Relaxed structures: ScCu2AlO4

Biaxial strain was applied to ScCu2AlO4 in the (001) plane. Positive strain is tensile. Indices refer to the conventional cell of the ordered crystal (C2/m). The atoms and the rest of the lattice relaxed, so that the only stress is the imposed one.

ScCu2AlO4 (C2/m), +0.5% biaxial strain in the (001) plane, relaxed in PBEsol (VASP):
{"group": "C2/m", "cell": {"a": 11.468, "b": 3.041, "c": 5.278, "beta": 99.21}, "sites": [["Al", "2b", 0, 0.5, 0], ["Cu", "4i", 0.2496, 0, 0.2247], ["O", "4i", 0.0872, 0, 0.1759], ["O", "4i", 0.0878, 0.5, 0.723], ["Sc", "2c", 0, 0, 0.5]]}

ScCu2AlO4 (C2/m), +1% biaxial strain in the (001) plane, relaxed in PBEsol (VASP):
{"group": "C2/m", "cell": {"a": 11.525, "b": 3.056, "c": 5.263, "beta": 99.72}, "sites": [["Al", "2b", 0, 0.5, 0], ["Cu", "4i", 0.2497, 0, 0.2242], ["O", "4i", 0.0874, 0, 0.1776], ["O", "4i", 0.0878, 0.5, 0.7243], ["Sc", "2c", 0, 0, 0.5]]}

ScCu2AlO4 (C2/m), +1.5% biaxial strain in the (001) plane, relaxed in PBEsol (VASP):
{"group": "C2/m", "cell": {"a": 11.583, "b": 3.071, "c": 5.248, "beta": 100.2}, "sites": [["Al", "2b", 0, 0.5, 0], ["Cu", "4i", 0.2497, 0, 0.2237], ["O", "4i", 0.0875, 0, 0.1792], ["O", "4i", 0.0878, 0.5, 0.7256], ["Sc", "2c", 0, 0, 0.5]]}

ScCu2AlO4 (C2/m), +1.5% biaxial strain in the (001) plane, other dimensions held, relaxed in PBEsol (VASP):
{"group": "C2/m", "cell": {"a": 11.582, "b": 3.071, "c": 5.295, "beta": 98.81}, "sites": [["Al", "2b", 0, 0.5, 0], ["Cu", "4i", 0.2497, 0, 0.222], ["O", "4i", 0.0873, 0, 0.175], ["O", "4i", 0.0876, 0.5, 0.7215], ["Sc", "2c", 0, 0, 0.5]]}
